K2Tb2Mn2O7 (P-3m1)

The starting structure is that of K2Sb2Al2O7 (P-3m1), with Sb replaced by Tb, and Al replaced by Mn.

VASP relaxed the atoms and the lattice in PBE+U, with PBE PAW potentials (O, K_sv, Mn_pv, Tb_3), a 520 eV cutoff, Gaussian smearing of 0.05 eV, U = 3.9 eV on Mn d and 4×4×3 k-points along the computed cell's own vectors. r2SCAN was run once at that geometry, with no U, from the same starting spins. The spins are collinear and spin–orbit coupling is left out, so no moment has an orbital part. An atom's moment is the part within a sphere round it, so the atoms' moments needn't add up to the cell's. In a test, such moments on V to Ni lay typically 0.2 to 0.4 μB from measured ordered moments. In a test, a search of spin orders like the one below ended with antiparallel spins for three in four known antiferromagnets, and with parallel ones for seven in eight ferromagnets.

Computing times, on virtual CPUs of a shared server
Method | k-points | Work | Runs | Total CPU time
PBE+U (VASP) | 4×4×3 | 1 cell of 13 atoms, relaxed | 11 | 4.9 h
r2SCAN (VASP) | 4×4×3 | 1 cell of 13 atoms, fixed geometry | 1 | 15 min
A total includes any relaxation, mostly from another method's geometry, and further runs for band edges, spin states, other properties or references, whose cells and meshes can differ.

A machine-learned potential finds that the relaxed structure, once disturbed, distorts and gains about 326 meV per atom or more. The 4f electrons of Tb are frozen in the core, as in Tb³⁺, so no computed moment includes theirs. By Hund's rules the free ion has 9 μB, from spin and orbit together, and a crystal's field can lower that. In a metal, r2SCAN tends to overstate moments. The PBE+U formation energy is against the pure elements, each relaxed by the same method but with no U on Mn. It includes the fitted corrections of Wang et al. (2021) that the Materials Project uses: −0.687 eV for each O and −1.668 eV for each Mn. In a test on known compounds, such values lay typically 0.05 eV per atom from measured enthalpies, and over 0.18 in one case of ten. It doesn't show whether the crystal is stable against other compounds.

Net spin moment of the 13-atom cell, without the 4f electrons of Tb: PBE+U gives 8.00 μB, r2SCAN gives 8.00 μB
Formation energy: PBE+U gives −2.225 eV/atom
Volume: PBE+U gives 21.21 Å³ per atom

In PBE+U the state given has parallel spins, and no gap or one of under 0.1 eV. Its spins started with sizes of 5 μB on Mn. The crystal was first relaxed from a start with parallel spins, and two other patterns of signs were then tried at that geometry. The first state is the one given. The nearest other had antiparallel spins that cancel, and lay 34 meV per atom of Mn above it. An order that wasn't tried may lie lower. The relaxation kept the symmetry of the atoms and their starting spins. Any distortions of under 0.02 Å were then averaged out.

The crystal is trigonal, P-3m1 (No. 164), with a = 6.155 Å, c = 8.401 Å. These and the sites are of the conventional cell, and the computed one has 13 atoms.

Element | Site | Position | Spin moment in PBE+U, without the 4f electrons of Tb (μB) | Spin moment in r2SCAN, without the 4f electrons of Tb (μB)
O | 6i | 0.3417, 0.1709, 0.2924 | −0.04 | 0.01
O | 1a | 0, 0, 0 | −0.18 | −0.09
K | 2d | 1/3, 2/3, 0.4238 | 0.00 | 0.00
Mn | 2c | 0, 0, 0.2269 | 3.92 | 3.64
Tb | 2d | 2/3, 1/3, 0.1603 | 0.09 | 0.12